Relaxed structures: HfCoNiSi2

Films of HfCoNiSi2 with (100) faces were cut to different thicknesses. Each has the bulk's composition, and bare surfaces. The in-plane lattice was held at the bulk's, and all atoms relaxed.

The (100) surface of HfCoNiSi2 (I-4m2), 5.6 Å film, relaxed in PBE (VASP):
15
Lattice="3.7353 0 0 0 9.6945 0 0 0 16.7354" pbc="T T F"
Si 1.868 8.471 6.266
Si 1.868 1.183 6.35
Ni 0 2.383 6.564
Co 0 7.304 6.563
Hf 1.868 4.898 6.784
Co 1.868 2.303 8.368
Si 0 3.645 8.368
Si 0 6.069 8.368
Ni 1.868 7.425 8.368
Hf 0 9.638 8.368
Hf 1.868 4.898 9.952
Ni 0 2.383 10.172
Co 0 7.304 10.173
Si 1.868 1.183 10.385
Si 1.868 8.471 10.47
